Crystal record: ZrZn2Ga (P4/mmm)

The starting structure is that of HfZn2Ga (P4/mmm), with Hf replaced by Zr.

PBEsol: plane-wave DFT (VASP), gave the structure
MACE-MPA-0: machine-learned potential, relaxed for itself
revPBE: plane-wave DFT (GPAW), relaxed for itself

Computing times, on virtual CPUs of a shared server
Method | k-points | One run
PBEsol (VASP) | 9×9×9 | not given
revPBE (GPAW) | 9×9×9 | 64 s on 2 CPUs
rSCAN (GPAW) | 9×9×9 | 3.2 min on 2 CPUs
MACE-MPA-0 | n/a | under 1 s on 1 CPU
One run is the wall time to compute the 4-atom cell from scratch, at fixed geometry with those k-points, plus any analysis of its bands, orbitals and charges, which differs between methods.

The density of states is a broadened average over interpolated bands, and can be 20% or more from the value at the Fermi level itself. The Fermi velocity is from interpolated bands, which at times puts it 10 to 20% too low.

The crystal is tetragonal (P4/mmm). Its primitive cell in extended XYZ format, in Å:
4
Lattice="3.9629 0 0 0 3.9629 0 0 0 4.0904" pbc="T T T"
Zn 1.981 0 2.045
Zn 0 1.981 2.045
Ga 0 0 0
Zr 1.981 1.981 0

At 0 K, PBEsol finds no imaginary vibration at the zone centre.

Formation energy (eV/atom): PBEsol gives −0.460, MACE-MPA-0 gives −0.432, revPBE gives −0.420
Volume per atom (Å³): PBEsol gives 16.06, MACE-MPA-0 gives 16.84, revPBE gives 17.09
Bulk modulus (GPa): PBEsol gives 115, MACE-MPA-0 gives 117
Density of states at E_F (states/eV per atom): PBEsol gives 0.31, revPBE gives 0.33
Shear modulus (GPa): PBEsol gives 74, MACE-MPA-0 gives 72
Debye temperature from elasticity (K): PBEsol gives 410, MACE-MPA-0 gives 409
Highest phonon at Γ (cm⁻¹): PBEsol gives 242, MACE-MPA-0 gives 209
Mean Fermi velocity (10⁵ m/s): PBEsol gives 6.3, revPBE gives 6.1

It has no band gap in PBEsol, and the states at the Fermi level are mainly Zr d and Zn p.